Relaxed structures from a DFT study of B on O's site in HfO2 (P21/c)

They can include metastable forms and reference structures, such as a clean host or a free molecule. Learned potentials proposed many of the starting structures, and made any amorphous part.

A periodic cell (BHf24O47, charge +3), relaxed in r2SCAN:
72
Lattice="5.9776 -5.1817 -5.2301 5.9776 5.1817 -5.2301 3.3847 0 10.4407" pbc="T T T"
O 8.489 0.89 -7.035
Hf 10.148 -0.17 -6.709
Hf 7.299 -2.757 -6.345
Hf 7.299 2.386 -6.305
O 9.031 -1.704 -6.031
O 10.823 1.275 -5.341
O 11.321 -1.265 -5.096
O 6.229 -1.235 -5.122
O 6.2 3.931 -5.093
O 8.044 -3.412 -4.389
O 8.026 1.762 -4.412
Hf 9.742 -2.315 -4.126
Hf 9.748 2.804 -4.141
Hf 6.859 0.242 -3.703
Hf 11.99 0.225 -3.71
O 8.587 -0.806 -3.445
O 5.466 -3.785 -2.724
O 10.412 1.351 -2.726
O 5.29 1.466 -2.72
O 5.757 -1.251 -2.508
O 10.888 -1.31 -2.513
O 6.104 4.06 -2.249
O 12.743 0.885 -1.852
O 2.474 0.897 -1.822
O 7.605 0.888 -1.79
Hf 14.444 -0.191 -1.576
B 7.2 4.64 -1.551
Hf 4.151 -0.215 -1.545
Hf 9.336 -0.193 -1.538
Hf 6.377 -2.709 -1.059
Hf 6.343 2.241 -1.03
O 8.193 -1.815 -0.92
O 3.029 -1.701 -0.79
O 7.97 3.72 -0.847
O 4.849 1.207 -0.091
O 9.98 1.28 -0.117
O 5.376 -1.285 0.088
O 10.481 -1.241 0.094
O 7.199 -3.49 0.722
O 7.226 1.718 0.764
O 12.331 1.703 0.784
Hf 8.911 -2.387 1.043
Hf 8.94 2.792 1.138
Hf 0.898 0.268 1.366
Hf 6.06 0.204 1.509
Hf 11.156 0.211 1.507
O 7.749 -0.876 1.757
O 12.996 -0.85 1.829
O 2.643 -0.796 1.82
O 7.726 4.293 1.787
O 9.539 -3.835 2.45
O 9.581 1.346 2.481
O 4.436 1.351 2.488
O 4.979 -1.333 2.7
O 10.064 -1.317 2.699
O 10.044 3.853 2.713
O 6.748 0.878 3.379
Hf 3.582 -0.152 3.646
Hf 8.471 -0.218 3.674
Hf 5.606 -2.828 4.138
Hf 5.57 2.417 4.09
O 7.293 -1.699 4.411
O 7.285 3.47 4.363
O 9.124 -3.894 5.052
O 4.011 1.267 5.074
O 9.107 1.259 5.083
O 4.432 -1.268 5.292
O 6.281 1.726 5.983
Hf 7.96 2.751 6.193
Hf 8.048 -2.338 6.29
Hf 5.122 0.217 6.738
O 6.832 -0.863 7.012

A periodic cell (BHf24O47, charge -2, atomic moments summing to 0.8 μB), relaxed in r2SCAN:
72
Lattice="5.9776 -5.1817 -5.2301 5.9776 5.1817 -5.2301 3.3847 0 10.4407" pbc="T T T"
O 8.47 0.845 -7.038
Hf 10.176 -0.274 -6.701
Hf 7.308 -2.858 -6.388
Hf 7.313 2.373 -6.324
O 8.968 -1.731 -5.968
O 10.807 1.21 -5.33
O 6.256 -1.292 -5.1
O 11.324 -1.305 -5.085
O 6.215 3.901 -5.145
O 8.069 1.695 -4.466
Hf 9.784 2.783 -4.144
Hf 9.564 -2.58 -4.015
Hf 6.888 0.223 -3.709
Hf 11.964 0.157 -3.722
O 8.58 -0.874 -3.417
O 5.322 1.351 -2.76
O 5.204 -3.872 -2.689
O 10.43 1.31 -2.74
O 10.881 -1.353 -2.453
O 5.747 -1.287 -2.506
O 5.785 3.857 -2.478
B 8.054 -3.671 -2.183
O 2.569 0.941 -2.004
O 7.652 0.94 -1.867
O 12.755 0.863 -1.839
Hf 4.202 -0.19 -1.544
Hf 9.319 -0.239 -1.528
Hf 14.475 -0.224 -1.535
Hf 6.348 -2.789 -1.128
Hf 6.441 2.394 -1.083
O 3.039 -1.702 -0.814
O 8.147 3.538 -0.768
O 8.044 -1.548 -0.687
O 4.927 1.243 -0.165
O 10.008 1.24 -0.143
O 10.465 -1.289 0.111
O 5.311 -1.242 0.124
O 2.222 1.356 0.409
O 7.276 1.664 0.742
O 7.172 -3.525 0.759
O 12.321 1.669 0.776
Hf 8.88 -2.406 1.029
Hf 8.933 2.819 1.06
Hf 6.107 0.182 1.465
Hf 11.13 0.188 1.511
Hf 0.982 0.3 1.634
O 12.813 -0.939 1.832
O 7.713 4.252 1.835
O 2.576 -1.01 1.87
O 7.748 -0.957 1.869
O 9.553 -3.883 2.444
O 4.702 1.271 2.429
O 9.577 1.325 2.466
O 4.99 -1.381 2.692
O 10.058 -1.353 2.695
O 10.059 3.849 2.7
O 6.878 0.88 3.39
Hf 3.41 -0.231 3.615
Hf 8.512 -0.254 3.706
Hf 5.6 -2.836 4.117
Hf 5.632 2.345 4.092
O 7.306 -1.729 4.43
O 7.287 3.497 4.424
O 9.111 -3.89 5.082
O 4.071 1.242 5.076
O 9.151 1.235 5.087
O 4.541 -1.306 5.333
O 6.393 1.679 5.944
Hf 8.055 -2.403 6.305
Hf 8.073 2.828 6.292
Hf 5.178 0.213 6.669
O 6.852 -0.914 7.003

A periodic cell (BHf24O47, charge +5), relaxed in r2SCAN:
72
Lattice="5.9776 -5.1817 -5.2301 5.9776 5.1817 -5.2301 3.3847 0 10.4407" pbc="T T T"
O 8.559 0.918 -7.112
Hf 10.207 -0.216 -6.79
Hf 7.303 -2.77 -6.324
Hf 7.326 2.359 -6.34
O 9.015 -1.707 -6.045
O 10.801 1.324 -5.32
O 11.292 -1.224 -5.157
O 6.184 3.902 -5.184
O 6.234 -1.261 -5.13
O 8.018 1.743 -4.452
O 8.053 -3.522 -4.39
Hf 9.696 -2.364 -4.177
Hf 9.718 2.804 -4.188
Hf 6.85 0.241 -3.731
Hf 11.759 0.217 -3.713
O 8.555 -0.852 -3.422
O 5.261 1.365 -2.755
O 10.342 1.332 -2.722
O 5.62 -3.883 -2.64
O 10.889 -1.306 -2.565
O 5.807 3.844 -2.574
O 5.744 -1.284 -2.539
O 12.76 0.866 -1.992
O 2.493 0.903 -1.865
O 7.612 0.976 -1.804
Hf 4.178 -0.163 -1.564
Hf 9.263 -0.218 -1.553
Hf 14.5 -0.129 -1.602
Hf 6.299 -2.612 -1.08
Hf 6.352 2.435 -1.136
O 8.136 -1.83 -0.873
O 3.012 -1.656 -0.784
O 7.92 4.442 -0.79
O 10.001 1.212 -0.117
O 4.919 1.303 -0.14
O 10.454 -1.351 0.045
O 5.363 -1.22 0.055
O 7.279 -3.816 0.484
O 12.383 1.641 0.72
O 7.26 1.898 0.715
Hf 8.969 -2.342 1.071
Hf 9.066 2.688 1.108
Hf 0.854 0.102 1.378
Hf 6.122 0.289 1.427
Hf 11.179 0.174 1.492
O 7.956 4.551 1.523
O 7.744 -0.891 1.693
O 12.866 -0.912 1.758
O 2.605 -0.856 1.908
O 9.563 -3.789 2.505
O 4.449 1.343 2.521
O 9.6 1.317 2.481
O 5.076 -1.41 2.591
O 10.052 -1.311 2.68
O 10.043 3.842 2.671
O 6.779 0.875 3.304
Hf 3.707 -0.289 3.519
Hf 8.484 -0.229 3.673
Hf 5.697 2.468 4.027
Hf 5.653 -2.872 4.108
O 7.344 3.472 4.232
O 7.328 -1.735 4.39
O 9.123 -3.944 5.086
O 9.1 1.244 5.065
O 4.513 -1.388 5.214
O 3.569 0.911 5.276
B 2.174 0.182 5.56
O 6.193 1.716 5.88
Hf 8.017 2.76 6.24
Hf 8.062 -2.366 6.263
Hf 5.159 0.176 6.756
O 6.839 -0.898 7

A periodic cell (BHf48O95, charge +5), relaxed in r2SCAN:
144
Lattice="-4.249 10.3634 -5.2171 -4.249 -10.3634 -5.2171 -6.8419 0 10.4537" pbc="T T T"
Hf -7.632 0.106 -9.044
O -8.835 1.297 -7.819
O -8.666 -1.337 -7.748
O -6.805 -4.145 -7.055
Hf -10.272 -0.211 -6.741
Hf -8.127 -2.771 -6.332
Hf -8.181 2.56 -6.247
O -6.334 3.328 -6.054
O -6.308 -6.864 -6.012
O -6.583 -0.695 -5.973
O -4.497 -9.133 -5.326
O -4.511 -3.927 -5.327
O -9.648 1.304 -5.271
O -4.482 6.392 -5.334
O -9.167 -1.232 -5.104
O -4.943 0.916 -5.125
B -6.336 0.201 -4.843
O -7.205 1.375 -4.676
O -7.232 -3.283 -4.492
O -7.299 6.892 -4.407
Hf -5.567 -7.526 -4.163
Hf -5.441 -2.488 -4.079
Hf -10.746 -2.368 -4.138
Hf -5.519 2.853 -4.099
Hf -5.602 7.973 -4.149
Hf -3.313 -4.998 -3.695
Hf -8.449 -4.92 -3.733
Hf -8.494 5.412 -3.669
Hf -3.344 5.431 -3.694
O -6.537 -0.619 -3.65
Hf -8.699 0.213 -3.639
Hf -3.342 0.179 -3.641
O -6.737 -5.99 -3.464
O -11.87 -0.856 -3.395
O -6.804 4.214 -3.43
O -10.025 -3.82 -2.75
O -4.888 -3.842 -2.712
O -10.111 1.357 -2.687
O -4.909 1.404 -2.672
O -4.933 6.525 -2.722
O -4.5 -6.492 -2.503
O -9.558 -1.3 -2.502
O -4.46 -1.333 -2.501
O -9.566 3.852 -2.5
O -4.431 3.895 -2.512
O -7.707 -4.242 -1.878
O -7.719 0.918 -1.916
O -2.62 -4.364 -1.784
O -12.887 0.864 -1.777
O -2.606 0.875 -1.83
O -7.715 6.057 -1.828
Hf -6.072 -5.36 -1.538
Hf -11.177 -0.201 -1.484
Hf -5.979 -0.135 -1.504
Hf -6.018 4.963 -1.531
Hf -8.886 -2.768 -1.096
Hf -3.774 -2.816 -1.065
Hf -8.895 2.409 -1.076
Hf -3.768 2.405 -1.076
Hf -8.911 7.561 -1.101
O -7.16 -1.675 -0.903
O -7.202 -6.866 -0.8
O -12.337 -1.696 -0.766
O -2.073 -1.735 -0.817
O -7.175 3.475 -0.802
O -7.185 8.652 -0.824
O -10.461 -3.903 -0.13
O -5.359 -3.934 -0.119
O -10.454 1.259 -0.078
O -5.329 1.271 -0.104
O -10.469 6.434 -0.115
O -5.313 6.465 -0.146
O -10.009 -6.433 0.12
O -4.879 -6.444 0.118
O -9.987 -1.25 0.081
O -4.856 -1.243 0.102
O -9.982 3.915 0.11
O -4.86 3.954 0.097
O -8.199 -8.637 0.803
O -13.253 -3.477 0.779
O -8.139 -3.451 0.766
O -8.11 1.715 0.768
O -2.999 1.73 0.798
O -8.158 6.893 0.778
O -13.256 1.646 0.897
Hf -11.527 -2.431 1.037
Hf -6.526 -7.543 1.101
Hf -6.414 -2.375 1.058
Hf -11.555 2.788 1.079
Hf -6.411 2.836 1.086
Hf -9.324 -4.964 1.508
Hf -9.239 0.209 1.46
Hf -4.206 0.228 1.527
Hf -9.327 5.39 1.511
O -7.632 -6.043 1.819
O -7.564 -0.854 1.756
O -2.46 -0.836 1.798
O -12.734 4.271 1.829
O -7.609 4.304 1.805
O -12.725 -0.9 1.931
O -10.893 -3.876 2.49
O -5.793 -3.836 2.492
O -5.766 1.36 2.505
O -10.912 6.483 2.502
O -10.282 -1.426 2.644
O -10.914 1.322 2.582
O -10.435 -6.537 2.723
O -5.283 -1.319 2.714
O -10.405 3.842 2.709
O -5.263 3.896 2.702
O -10.429 9.007 2.71
O -8.58 -4.359 3.407
O -8.598 0.852 3.383
O -3.425 0.924 3.397
O -8.566 6.061 3.389
Hf -11.655 -0.293 3.556
Hf -11.977 -5.38 3.677
Hf -6.865 -5.411 3.71
Hf -6.852 -0.221 3.69
Hf -11.988 4.94 3.691
Hf -6.83 5.009 3.657
Hf -9.78 -7.983 4.147
Hf -9.685 -2.873 4.134
Hf -4.674 2.388 4.123
Hf -9.629 2.461 4.085
Hf -9.769 7.516 4.112
O -8.058 -6.926 4.444
O -8.026 -1.736 4.402
O -8.004 3.471 4.389
O -6.258 1.262 5.103
O -10.832 -6.445 5.344
O -10.855 -1.374 5.254
O -5.728 -1.256 5.325
O -10.878 3.848 5.323
O -10.858 9.074 5.302
O -9.008 -3.495 6.029
O -9.172 1.721 5.957
Hf -7.28 -2.395 6.299
Hf -7.306 2.803 6.322
Hf -5.109 0.209 6.741
O -8.502 -0.896 7.02
O -8.516 4.289 7.041
O -6.693 1.325 7.708
Hf -7.738 -0.235 8.896

A periodic cell (BHf24O47, charge +5), relaxed in r2SCAN:
72
Lattice="5.9776 -5.1817 -5.2301 5.9776 5.1817 -5.2301 3.3847 0 10.4407" pbc="T T T"
O 8.543 0.983 -7.045
Hf 10.162 -0.117 -6.762
Hf 7.322 -2.738 -6.306
Hf 7.288 2.426 -6.289
O 9.147 -1.673 -5.938
O 11.735 -1.021 -5.3
O 11.046 1.388 -5.165
O 6.243 -1.226 -5.131
O 6.186 3.939 -5.079
O 8.057 1.744 -4.391
O 7.984 -3.401 -4.306
Hf 9.657 -2.434 -4.087
Hf 9.731 2.86 -4.087
Hf 6.877 0.232 -3.729
Hf 11.863 0.163 -3.546
O 8.574 -0.876 -3.359
O 5.392 -3.808 -2.715
O 5.296 1.411 -2.731
O 10.907 -1.325 -2.567
O 10.337 1.325 -2.631
O 5.738 -1.265 -2.534
O 6.087 4.018 -2.287
O 12.831 1.122 -2.042
O 7.574 0.77 -1.766
O 2.492 0.941 -1.796
Hf 14.444 -0.136 -1.574
Hf 4.13 -0.193 -1.523
Hf 9.303 -0.201 -1.491
O 7.415 -4.535 -1.221
Hf 6.332 -2.623 -1.154
Hf 6.376 2.144 -1.078
B 6.859 4.51 -1.045
O 7.983 3.569 -0.834
O 8.138 -1.872 -0.71
O 3.019 -1.66 -0.715
O 4.825 1.284 -0.058
O 9.967 1.3 -0.079
O 5.383 -1.223 0.094
O 10.52 -1.196 0.094
O 12.382 1.666 0.707
O 7.202 1.681 0.783
Hf 9.126 -2.269 1.12
Hf 8.881 2.812 1.137
Hf 0.845 0.198 1.424
Hf 11.17 0.297 1.519
Hf 6.042 0.192 1.552
O 7.729 -0.98 1.825
O 7.716 4.409 1.763
O 12.967 -0.853 1.876
O 2.613 -0.731 1.879
O 9.572 -3.769 2.473
O 9.594 1.375 2.5
O 4.428 1.332 2.553
O 4.929 -1.322 2.735
O 10.136 -1.266 2.715
O 10 3.905 2.743
O 6.795 0.914 3.372
Hf 3.479 -0.152 3.728
Hf 8.481 -0.197 3.697
Hf 5.613 2.372 4.111
Hf 5.57 -2.769 4.154
O 7.252 3.559 4.39
O 7.25 -1.609 4.475
O 9.156 -3.882 5.059
O 4.016 1.305 5.129
O 9.122 1.287 5.094
O 4.406 -1.243 5.326
O 6.314 1.713 5.978
Hf 7.974 2.768 6.227
Hf 8.035 -2.322 6.27
Hf 5.123 0.217 6.762
O 6.789 -0.904 7.082

A periodic cell (BHf24O47, charge +3), relaxed in r2SCAN:
72
Lattice="5.9776 -5.1817 -5.2301 5.9776 5.1817 -5.2301 3.3847 0 10.4407" pbc="T T T"
O 8.512 0.884 -7.055
Hf 10.207 -0.199 -6.818
Hf 7.329 -2.769 -6.295
Hf 7.3 2.363 -6.33
O 9.146 -1.746 -5.975
O 11.733 -1.104 -5.319
O 10.772 1.261 -5.298
O 6.246 -1.27 -5.106
O 6.234 3.943 -5.135
O 8.012 1.741 -4.418
O 8.029 -3.482 -4.261
Hf 9.701 -2.437 -4.098
Hf 9.724 2.816 -4.134
Hf 6.88 0.195 -3.719
Hf 11.903 0.333 -3.679
O 8.609 -0.856 -3.431
O 5.274 1.274 -2.758
O 5.439 -3.884 -2.674
O 10.381 1.359 -2.686
O 10.94 -1.339 -2.603
O 5.782 3.761 -2.583
O 5.755 -1.352 -2.494
O 12.748 0.801 -1.848
O 2.471 0.885 -1.805
O 7.636 0.86 -1.803
Hf 4.179 -0.23 -1.545
Hf 9.338 -0.244 -1.545
Hf 14.511 -0.135 -1.472
O 7.471 -4.785 -1.203
Hf 6.367 2.255 -1.155
Hf 6.388 -2.757 -1.005
O 8.195 -1.858 -0.9
O 2.988 -1.678 -0.758
B 7.295 4.387 -0.303
O 4.854 1.277 -0.099
O 9.97 1.274 -0.122
O 5.34 -1.248 0.082
O 10.475 -1.245 0.061
O 12.331 1.692 0.764
O 7.183 1.761 0.759
O 7.054 -3.254 0.939
Hf 8.9 -2.384 1.079
Hf 8.931 2.719 1.057
O 7.768 4.511 1.119
Hf 0.863 0.092 1.535
Hf 6.054 0.207 1.513
Hf 11.134 0.2 1.496
O 7.807 -0.786 1.735
O 12.861 -0.87 1.767
O 2.589 -0.883 1.953
O 9.523 -3.836 2.508
O 4.42 1.306 2.54
O 9.582 1.33 2.478
O 4.981 -1.34 2.697
O 10.081 -1.349 2.724
O 9.891 3.862 2.67
O 6.75 0.859 3.392
Hf 3.52 -0.191 3.706
Hf 8.48 -0.212 3.675
Hf 5.618 -2.822 4.128
Hf 5.614 2.402 4.126
O 7.343 3.456 4.313
O 7.328 -1.738 4.404
O 9.162 -3.927 5.128
O 4.029 1.259 5.13
O 9.126 1.252 5.075
O 4.43 -1.295 5.261
O 6.318 1.721 6.007
Hf 8.051 -2.372 6.315
Hf 8.036 2.767 6.262
Hf 5.119 0.229 6.752
O 6.794 -0.919 7.037

A periodic cell (BHf24O47, charge +5), relaxed in HSE06:
72
Lattice="5.9776 -5.1817 -5.2301 5.9776 5.1817 -5.2301 3.3847 0 10.4407" pbc="T T T"
O 8.554 0.904 -7.09
Hf 10.205 -0.23 -6.779
Hf 7.292 -2.792 -6.293
Hf 7.312 2.344 -6.315
O 9.012 -1.74 -6.038
O 10.854 1.269 -5.312
O 11.286 -1.282 -5.151
O 6.18 3.892 -5.162
O 6.213 -1.282 -5.116
O 8.027 1.704 -4.449
O 8.033 -3.544 -4.346
Hf 9.683 -2.372 -4.158
Hf 9.737 2.775 -4.175
Hf 6.843 0.215 -3.72
Hf 11.805 0.171 -3.718
O 8.553 -0.86 -3.418
O 5.556 -3.895 -2.652
O 5.223 1.317 -2.749
O 10.364 1.322 -2.721
O 10.882 -1.315 -2.561
O 5.78 3.792 -2.558
O 5.737 -1.328 -2.529
O 12.723 0.797 -1.932
O 2.472 0.868 -1.846
O 7.592 0.959 -1.804
Hf 4.158 -0.23 -1.564
Hf 14.487 -0.129 -1.581
Hf 9.267 -0.216 -1.544
Hf 6.353 -2.674 -1.076
Hf 6.249 2.339 -1.146
O 8.172 -1.836 -0.878
O 3.003 -1.689 -0.763
O 4.865 1.227 -0.122
O 9.967 1.216 -0.099
O 5.381 -1.277 0.051
O 10.478 -1.318 0.057
B 8.125 -4.761 0.294
O 7.301 -3.611 0.705
O 12.328 1.671 0.731
O 7.221 1.91 0.695
Hf 8.988 -2.3 1.114
Hf 9.026 2.664 1.133
Hf 0.848 0.072 1.436
Hf 6.1 0.249 1.446
O 7.949 4.596 1.356
Hf 11.177 0.179 1.509
O 7.773 -0.827 1.702
O 12.873 -0.897 1.752
O 2.584 -0.934 1.939
O 9.552 -3.789 2.542
O 9.592 1.31 2.514
O 4.449 1.352 2.526
O 5.057 -1.384 2.585
O 10.057 -1.311 2.715
O 9.997 3.835 2.673
O 6.751 0.86 3.327
Hf 3.646 -0.222 3.519
Hf 8.466 -0.231 3.695
Hf 5.623 -2.869 4.101
Hf 5.676 2.462 4.052
O 1.746 -0.095 4.247
O 7.357 3.431 4.219
O 7.308 -1.756 4.383
O 9.108 -3.97 5.114
O 9.095 1.23 5.092
O 4.361 -1.384 5.157
O 3.607 1.005 5.302
O 6.185 1.714 5.907
Hf 7.998 2.745 6.245
Hf 8.045 -2.4 6.281
Hf 5.128 0.178 6.782
O 6.802 -0.926 7.001

A periodic cell (BHf24O47, charge +4, net moment 1 μB), relaxed in HSE06:
72
Lattice="5.9776 -5.1817 -5.2301 5.9776 5.1817 -5.2301 3.3847 0 10.4407" pbc="T T T"
O 8.541 0.898 -7.083
Hf 10.202 -0.249 -6.771
Hf 7.304 -2.806 -6.283
Hf 7.295 2.342 -6.332
O 9.013 -1.754 -6.026
O 10.869 1.24 -5.321
O 11.295 -1.302 -5.157
O 6.218 -1.285 -5.11
O 6.187 3.897 -5.124
O 8.034 1.679 -4.466
O 8.031 -3.542 -4.336
Hf 9.713 -2.418 -4.155
Hf 9.741 2.757 -4.184
Hf 11.824 0.138 -3.737
Hf 6.865 0.193 -3.715
O 8.58 -0.892 -3.421
O 5.462 -3.889 -2.689
O 5.253 1.304 -2.748
O 10.389 1.301 -2.74
O 10.908 -1.355 -2.568
O 5.757 -1.352 -2.521
O 5.799 3.791 -2.517
O 12.734 0.739 -1.93
O 2.474 0.847 -1.823
O 7.594 0.874 -1.801
Hf 4.186 -0.243 -1.548
Hf 9.291 -0.239 -1.547
Hf 14.499 -0.129 -1.512
O 7.632 -4.642 -1.233
Hf 6.409 -2.741 -1.1
Hf 6.348 2.321 -1.115
O 8.178 -1.788 -0.83
O 2.993 -1.698 -0.774
O 4.876 1.206 -0.106
O 9.992 1.224 -0.125
O 5.376 -1.311 0.058
O 10.497 -1.308 0.067
B 8.076 -4.568 0.192
O 12.346 1.655 0.718
O 7.274 -3.507 0.811
O 7.179 1.839 0.786
Hf 8.979 2.701 1.018
O 7.878 4.61 1.033
Hf 8.997 -2.273 1.142
Hf 0.855 0.086 1.499
Hf 6.058 0.208 1.474
Hf 11.174 0.2 1.511
O 7.774 -0.822 1.739
O 12.872 -0.91 1.767
O 2.572 -0.958 1.925
O 9.588 1.323 2.477
O 9.54 -3.802 2.562
O 5.023 -1.406 2.605
O 4.425 1.289 2.554
O 10.075 -1.314 2.725
O 9.905 3.855 2.652
O 6.733 0.823 3.376
Hf 3.569 -0.301 3.568
Hf 8.47 -0.222 3.693
Hf 5.64 -2.879 4.086
Hf 5.675 2.425 4.068
O 7.356 3.412 4.25
O 7.341 -1.789 4.362
O 9.124 -3.975 5.138
O 9.099 1.236 5.088
O 4.49 -1.33 5.197
O 3.584 1.033 5.297
O 6.175 1.708 5.939
Hf 8.045 -2.401 6.292
Hf 8.003 2.733 6.274
Hf 5.116 0.161 6.792
O 6.804 -0.935 7.016

A periodic cell (BHf24O47, charge +3), relaxed in HSE06:
72
Lattice="5.9776 -5.1817 -5.2301 5.9776 5.1817 -5.2301 3.3847 0 10.4407" pbc="T T T"
O 8.444 0.854 -7.038
Hf 10.153 -0.229 -6.76
Hf 7.292 2.379 -6.305
O 9.003 -1.79 -6.013
O 10.794 1.25 -5.328
O 11.37 -1.231 -5.18
O 6.246 -1.247 -5.143
O 6.192 3.923 -5.109
O 7.962 1.808 -4.366
Hf 9.848 -2.257 -4.181
Hf 9.72 2.795 -4.144
O 8.004 -3.256 -3.749
Hf 6.873 0.204 -3.71
Hf 12.027 0.225 -3.727
O 8.722 -0.66 -3.573
O 5.364 -3.886 -2.662
O 5.299 1.344 -2.692
O 10.435 1.343 -2.712
O 10.977 -1.329 -2.564
O 5.765 -1.334 -2.532
O 5.801 3.866 -2.509
B 8.478 -3.384 -2.332
O 12.786 0.917 -1.876
O 7.575 0.729 -1.73
O 2.452 0.865 -1.715
Hf 9.383 -0.166 -1.627
Hf 4.182 -0.188 -1.527
Hf 14.45 -0.224 -1.53
O 8.307 -2.194 -1.43
Hf 6.283 -2.788 -1.11
Hf 6.434 2.346 -1.087
O 3.048 -1.734 -0.793
O 8.133 3.452 -0.826
O 10.016 1.241 -0.135
O 10.331 -1.29 0.041
O 4.833 1.252 -0.027
O 5.375 -1.289 0.056
O 7.206 -3.475 0.643
O 7.16 1.734 0.801
O 12.36 1.671 0.771
Hf 8.928 -2.498 1.062
Hf 8.891 2.786 1.087
Hf 0.869 0.129 1.549
Hf 6.067 0.153 1.468
Hf 11.105 0.215 1.494
O 7.739 -0.891 1.631
O 12.803 -0.901 1.816
O 2.616 -0.828 1.84
O 7.76 4.33 1.791
O 9.541 -3.829 2.503
O 9.527 1.321 2.477
O 4.935 -1.312 2.698
O 9.991 -1.337 2.68
O 4.038 1.488 2.686
O 10.03 3.842 2.733
O 6.622 0.845 3.344
Hf 8.44 -0.176 3.663
Hf 3.417 -0.329 3.754
Hf 5.615 -2.819 4.144
Hf 10.626 -2.727 4.052
Hf 5.563 2.394 4.187
O 7.324 -1.708 4.404
O 7.262 3.474 4.425
O 9.269 -3.913 5.145
O 9.078 1.241 5.088
O 4.013 1.172 5.181
O 4.517 -1.315 5.353
O 6.294 1.723 6.042
Hf 8.059 -2.365 6.287
Hf 8.024 2.789 6.312
Hf 5.144 0.173 6.778
O 6.861 -0.874 7.035

A periodic cell (BHf24O47, charge +2, net moment 1 μB), relaxed in HSE06:
72
Lattice="5.9776 -5.1817 -5.2301 5.9776 5.1817 -5.2301 3.3847 0 10.4407" pbc="T T T"
O 8.503 0.884 -7.048
Hf 10.195 -0.177 -6.701
Hf 7.308 -2.778 -6.342
Hf 7.31 2.369 -6.308
O 9.025 -1.707 -6.034
O 10.763 1.294 -5.317
O 11.278 -1.308 -5.077
O 6.227 -1.244 -5.123
O 6.19 3.912 -5.09
O 8.031 -3.426 -4.396
O 8.018 1.755 -4.414
Hf 9.728 -2.337 -4.125
Hf 9.763 2.796 -4.141
Hf 6.862 0.233 -3.699
Hf 11.999 0.211 -3.749
O 8.581 -0.818 -3.434
O 5.438 -3.811 -2.739
O 10.414 1.333 -2.721
O 5.309 1.468 -2.721
O 5.771 -1.289 -2.501
O 10.882 -1.324 -2.516
O 6.104 4.102 -2.236
O 2.494 0.886 -1.833
O 7.616 0.898 -1.79
O 12.729 0.854 -1.846
Hf 14.439 -0.198 -1.569
Hf 4.185 -0.239 -1.536
Hf 9.336 -0.207 -1.535
B 7.055 4.861 -1.36
Hf 6.415 -2.829 -1.059
Hf 6.37 2.289 -1.04
O 8.206 -1.849 -0.919
O 3.025 -1.702 -0.796
O 7.929 3.816 -0.811
O 4.868 1.21 -0.108
O 9.977 1.276 -0.119
O 5.382 -1.299 0.079
O 10.486 -1.247 0.092
O 7.159 -3.405 0.821
O 7.221 1.731 0.756
O 12.334 1.696 0.773
Hf 8.912 -2.387 1.049
Hf 8.934 2.798 1.126
Hf 0.922 0.221 1.4
Hf 6.048 0.194 1.488
Hf 11.164 0.206 1.509
O 7.769 -0.842 1.74
O 12.985 -0.869 1.832
O 2.665 -0.804 1.783
O 7.731 4.298 1.794
O 9.55 -3.847 2.451
O 4.431 1.338 2.481
O 9.586 1.343 2.478
O 4.972 -1.34 2.698
O 10.061 -1.327 2.698
O 10.042 3.845 2.712
O 6.744 0.872 3.367
Hf 3.521 -0.182 3.626
Hf 8.467 -0.223 3.666
Hf 5.603 -2.84 4.125
Hf 5.557 2.397 4.082
O 7.299 -1.716 4.398
O 7.28 3.452 4.365
O 9.133 -3.916 5.056
O 3.998 1.249 5.067
O 9.106 1.245 5.08
O 4.428 -1.281 5.283
O 6.282 1.707 5.971
Hf 7.959 2.745 6.195
Hf 8.064 -2.356 6.29
Hf 5.124 0.2 6.736
O 6.846 -0.873 7.009

A periodic cell (BHf24O47, charge +1), relaxed in HSE06:
72
Lattice="5.9776 -5.1817 -5.2301 5.9776 5.1817 -5.2301 3.3847 0 10.4407" pbc="T T T"
O 8.526 0.895 -7.051
Hf 10.275 -0.163 -6.686
Hf 7.328 -2.774 -6.349
Hf 7.324 2.366 -6.31
O 9.027 -1.693 -6.034
O 10.693 1.335 -5.295
O 11.253 -1.353 -5.062
O 6.231 -1.24 -5.129
O 6.186 3.913 -5.096
O 8.029 -3.428 -4.419
O 8.005 1.766 -4.408
Hf 9.712 -2.339 -4.119
Hf 9.77 2.805 -4.131
Hf 12.012 0.206 -3.816
Hf 6.859 0.236 -3.696
O 8.573 -0.818 -3.426
O 5.416 -3.828 -2.752
O 10.419 1.332 -2.725
O 5.316 1.47 -2.728
O 5.774 -1.308 -2.51
O 10.881 -1.322 -2.517
O 6.11 4.103 -2.255
O 12.735 0.859 -1.866
O 2.51 0.888 -1.845
O 7.623 0.912 -1.793
Hf 14.436 -0.19 -1.573
Hf 4.21 -0.252 -1.534
Hf 9.34 -0.205 -1.535
B 6.984 4.968 -1.305
Hf 6.445 -2.93 -1.05
Hf 6.38 2.316 -1.045
O 8.215 -1.835 -0.903
O 3.016 -1.685 -0.795
O 7.91 3.855 -0.788
O 4.875 1.208 -0.12
O 9.98 1.286 -0.125
O 5.38 -1.294 0.084
O 10.504 -1.235 0.096
O 7.226 1.736 0.751
O 12.341 1.697 0.759
O 7.161 -3.366 0.858
Hf 8.92 -2.368 1.047
Hf 8.938 2.808 1.116
Hf 0.936 0.215 1.413
Hf 6.039 0.196 1.474
Hf 11.19 0.212 1.524
O 7.775 -0.822 1.739
O 12.988 -0.871 1.836
O 2.668 -0.799 1.769
O 7.736 4.301 1.791
O 9.561 -3.843 2.444
O 4.433 1.339 2.473
O 9.595 1.35 2.474
O 4.963 -1.334 2.701
O 10.062 -1.321 2.696
O 10.045 3.851 2.708
O 6.748 0.883 3.36
Hf 3.476 -0.169 3.621
Hf 8.468 -0.216 3.662
Hf 5.605 -2.844 4.107
Hf 5.555 2.399 4.076
O 7.3 -1.709 4.389
O 7.278 3.46 4.364
O 9.135 -3.909 5.048
O 9.106 1.246 5.075
O 3.998 1.259 5.062
O 4.427 -1.274 5.28
O 6.29 1.708 5.964
Hf 7.967 2.759 6.197
Hf 8.077 -2.357 6.283
Hf 5.133 0.203 6.73
O 6.849 -0.878 7.003
